Relaxed structures: YCu

In YCu, every Cu atom was replaced by Mg, Zn, Rh or Au. Each began in the structure of YCu, and the atoms and the lattice relaxed within its symmetry.

YZn (Pm-3m), held on the lattice of YCu, relaxed in PBEsol (GPAW):
{"group": "Pm-3m", "cell": {"a": 3.429}, "sites": [["Y", "1a", 0, 0, 0], ["Zn", "1b", 0.5, 0.5, 0.5]]}
